Relaxed structures: YRhC2

A uniaxial stress strained YRhC2 along [010]. Positive strain is tensile. Indices refer to the conventional cell of the ordered crystal (Amm2). The atoms and the rest of the lattice relaxed, so that the only stress is the imposed one.

YRhC2 (Amm2), relaxed in OFR2 (VASP):
{"group": "Amm2", "cell": {"a": 3.488, "b": 4.665, "c": 6.461}, "sites": [["C", "4e", 0.5, 0.1462, 0.3116], ["Rh", "2b", 0.5, 0, 0.623], ["Y", "2a", 0, 0, 0.0004]]}

YRhC2 (Amm2), relaxed in r2SCAN+D3(BJ)-ATM+SOC (our DFT code):
{"group": "Amm2", "cell": {"a": 3.5, "b": 4.661, "c": 6.483}, "sites": [["C", "4e", 0.5, 0.1441, 0.3118], ["Rh", "2b", 0.5, 0, 0.6232], ["Y", "2a", 0, 0, 0.9997]]}

YRhC2 (Amm2), relaxed in HSE06 (our DFT code):
{"group": "Amm2", "cell": {"a": 3.498, "b": 4.637, "c": 6.509}, "sites": [["C", "4e", 0.5, 0.1438, 0.3139], ["Rh", "2b", 0.5, 0, 0.6221], ["Y", "2a", 0, 0, 0.9966]]}

YRhC2 (Amm2), -2% uniaxial strain along [010], relaxed in r2SCAN (our DFT code):
{"group": "Amm2", "cell": {"a": 3.534, "b": 4.572, "c": 6.58}, "sites": [["C", "4e", 0.5, 0.1465, 0.3138], ["Rh", "2b", 0.5, 0, 0.6212], ["Y", "2a", 0, 0, 0.9977]]}

YRhC2 (Amm2), -2% uniaxial strain along [010], relaxed in PBEsol (our DFT code):
{"group": "Amm2", "cell": {"a": 3.486, "b": 4.564, "c": 6.501}, "sites": [["C", "4e", 0.5, 0.1478, 0.3128], ["Rh", "2b", 0.5, 0, 0.6213], ["Y", "2a", 0, 0, 0.9996]]}

YRhC2 (Amm2), -2% uniaxial strain along [010], relaxed in OFR2 (VASP):
{"group": "Amm2", "cell": {"a": 3.502, "b": 4.572, "c": 6.546}, "sites": [["C", "4e", 0.5, 0.1487, 0.3135], ["Rh", "2b", 0.5, 0, 0.6209], ["Y", "2a", 0, 0, 0.9987]]}

YRhC2 (Amm2), -2% uniaxial strain along [010], relaxed in r2SCAN+D3(BJ)-ATM+SOC (our DFT code):
{"group": "Amm2", "cell": {"a": 3.515, "b": 4.568, "c": 6.566}, "sites": [["C", "4e", 0.5, 0.1466, 0.3136], ["Rh", "2b", 0.5, 0, 0.6211], ["Y", "2a", 0, 0, 0.9982]]}

YRhC2 (Amm2), -2% uniaxial strain along [010], relaxed in HSE06 (our DFT code):
{"group": "Amm2", "cell": {"a": 3.516, "b": 4.544, "c": 6.59}, "sites": [["C", "4e", 0.5, 0.1464, 0.3157], ["Rh", "2b", 0.5, 0, 0.6203], ["Y", "2a", 0, 0, 0.9947]]}

YRhC2 (Amm2), -1% uniaxial strain along [010], relaxed in r2SCAN (our DFT code):
{"group": "Amm2", "cell": {"a": 3.526, "b": 4.619, "c": 6.538}, "sites": [["C", "4e", 0.5, 0.1452, 0.3129], ["Rh", "2b", 0.5, 0, 0.6222], ["Y", "2a", 0, 0, 0.9985]]}

YRhC2 (Amm2), -1% uniaxial strain along [010], relaxed in PBEsol (our DFT code):
{"group": "Amm2", "cell": {"a": 3.478, "b": 4.61, "c": 6.459}, "sites": [["C", "4e", 0.5, 0.1465, 0.3118], ["Rh", "2b", 0.5, 0, 0.6224], ["Y", "2a", 0, 0, 0.0004]]}

YRhC2 (Amm2), -1% uniaxial strain along [010], relaxed in OFR2 (VASP):
{"group": "Amm2", "cell": {"a": 3.494, "b": 4.619, "c": 6.504}, "sites": [["C", "4e", 0.5, 0.1474, 0.3125], ["Rh", "2b", 0.5, 0, 0.6219], ["Y", "2a", 0, 0, 0.9996]]}

YRhC2 (Amm2), -1% uniaxial strain along [010], relaxed in r2SCAN+D3(BJ)-ATM+SOC (our DFT code):
{"group": "Amm2", "cell": {"a": 3.506, "b": 4.614, "c": 6.524}, "sites": [["C", "4e", 0.5, 0.1453, 0.3127], ["Rh", "2b", 0.5, 0, 0.6221], ["Y", "2a", 0, 0, 0.999]]}

YRhC2 (Amm2), -1% uniaxial strain along [010], relaxed in HSE06 (our DFT code):
{"group": "Amm2", "cell": {"a": 3.506, "b": 4.591, "c": 6.55}, "sites": [["C", "4e", 0.5, 0.1451, 0.3148], ["Rh", "2b", 0.5, 0, 0.6212], ["Y", "2a", 0, 0, 0.9957]]}

YRhC2 (Amm2), +1% uniaxial strain along [010], relaxed in r2SCAN (our DFT code):
{"group": "Amm2", "cell": {"a": 3.515, "b": 4.712, "c": 6.454}, "sites": [["C", "4e", 0.5, 0.1427, 0.3111], ["Rh", "2b", 0.5, 0, 0.6245], ["Y", "2a", 0, 0, 0.9998]]}

YRhC2 (Amm2), +1% uniaxial strain along [010], relaxed in PBEsol (our DFT code):
{"group": "Amm2", "cell": {"a": 3.469, "b": 4.704, "c": 6.376}, "sites": [["C", "4e", 0.5, 0.1441, 0.3101], ["Rh", "2b", 0.5, 0, 0.6246], ["Y", "2a", 0, 0, 0.0017]]}

YRhC2 (Amm2), +1% uniaxial strain along [010], relaxed in OFR2 (VASP):
{"group": "Amm2", "cell": {"a": 3.483, "b": 4.712, "c": 6.419}, "sites": [["C", "4e", 0.5, 0.145, 0.3107], ["Rh", "2b", 0.5, 0, 0.6241], ["Y", "2a", 0, 0, 0.001]]}

YRhC2 (Amm2), +1% uniaxial strain along [010], relaxed in r2SCAN+D3(BJ)-ATM+SOC (our DFT code):
{"group": "Amm2", "cell": {"a": 3.496, "b": 4.707, "c": 6.442}, "sites": [["C", "4e", 0.5, 0.1428, 0.311], ["Rh", "2b", 0.5, 0, 0.6244], ["Y", "2a", 0, 0, 0.0002]]}

YRhC2 (Amm2), +1% uniaxial strain along [010], relaxed in HSE06 (our DFT code):
{"group": "Amm2", "cell": {"a": 3.491, "b": 4.683, "c": 6.469}, "sites": [["C", "4e", 0.5, 0.1425, 0.313], ["Rh", "2b", 0.5, 0, 0.6232], ["Y", "2a", 0, 0, 0.9973]]}

YRhC2 (Amm2), +2% uniaxial strain along [010], relaxed in r2SCAN (our DFT code):
{"group": "Amm2", "cell": {"a": 3.513, "b": 4.759, "c": 6.413}, "sites": [["C", "4e", 0.5, 0.1415, 0.3102], ["Rh", "2b", 0.5, 0, 0.6258], ["Y", "2a", 0, 0, 0.0003]]}

YRhC2 (Amm2), +2% uniaxial strain along [010], relaxed in PBEsol (our DFT code):
{"group": "Amm2", "cell": {"a": 3.467, "b": 4.75, "c": 6.334}, "sites": [["C", "4e", 0.5, 0.1429, 0.3092], ["Rh", "2b", 0.5, 0, 0.6258], ["Y", "2a", 0, 0, 0.0023]]}

YRhC2 (Amm2), +2% uniaxial strain along [010], relaxed in OFR2 (VASP):
{"group": "Amm2", "cell": {"a": 3.481, "b": 4.759, "c": 6.376}, "sites": [["C", "4e", 0.5, 0.1438, 0.3098], ["Rh", "2b", 0.5, 0, 0.6254], ["Y", "2a", 0, 0, 0.0015]]}

YRhC2 (Amm2), +2% uniaxial strain along [010], relaxed in r2SCAN+D3(BJ)-ATM+SOC (our DFT code):
{"group": "Amm2", "cell": {"a": 3.493, "b": 4.754, "c": 6.401}, "sites": [["C", "4e", 0.5, 0.1416, 0.3101], ["Rh", "2b", 0.5, 0, 0.6257], ["Y", "2a", 0, 0, 0.0006]]}

YRhC2 (Amm2), +2% uniaxial strain along [010], relaxed in HSE06 (our DFT code):
{"group": "Amm2", "cell": {"a": 3.487, "b": 4.73, "c": 6.429}, "sites": [["C", "4e", 0.5, 0.1413, 0.3121], ["Rh", "2b", 0.5, 0, 0.6244], ["Y", "2a", 0, 0, 0.9979]]}

YRhC2 (Amm2), +2% uniaxial strain along [010], other dimensions held, relaxed in r2SCAN (our DFT code):
{"group": "Amm2", "cell": {"a": 3.519, "b": 4.759, "c": 6.497}, "sites": [["C", "4e", 0.5, 0.1414, 0.311], ["Rh", "2b", 0.5, 0, 0.6252], ["Y", "2a", 0, 0, 0.9993]]}

YRhC2 (Amm2), +2% uniaxial strain along [010], other dimensions held, relaxed in PBEsol (our DFT code):
{"group": "Amm2", "cell": {"a": 3.473, "b": 4.75, "c": 6.417}, "sites": [["C", "4e", 0.5, 0.1427, 0.31], ["Rh", "2b", 0.5, 0, 0.6253], ["Y", "2a", 0, 0, 0.0013]]}

YRhC2 (Amm2), +2% uniaxial strain along [010], other dimensions held, relaxed in OFR2 (VASP):
{"group": "Amm2", "cell": {"a": 3.488, "b": 4.759, "c": 6.461}, "sites": [["C", "4e", 0.5, 0.1437, 0.3106], ["Rh", "2b", 0.5, 0, 0.6248], ["Y", "2a", 0, 0, 0.0004]]}

YRhC2 (Amm2), +2% uniaxial strain along [010], other dimensions held, relaxed in r2SCAN+D3(BJ)-ATM+SOC (our DFT code):
{"group": "Amm2", "cell": {"a": 3.5, "b": 4.754, "c": 6.483}, "sites": [["C", "4e", 0.5, 0.1415, 0.3109], ["Rh", "2b", 0.5, 0, 0.6251], ["Y", "2a", 0, 0, 0.9996]]}

YRhC2 (Amm2), +2% uniaxial strain along [010], other dimensions held, relaxed in HSE06 (our DFT code):
{"group": "Amm2", "cell": {"a": 3.498, "b": 4.73, "c": 6.509}, "sites": [["C", "4e", 0.5, 0.1412, 0.313], ["Rh", "2b", 0.5, 0, 0.6239], ["Y", "2a", 0, 0, 0.9967]]}
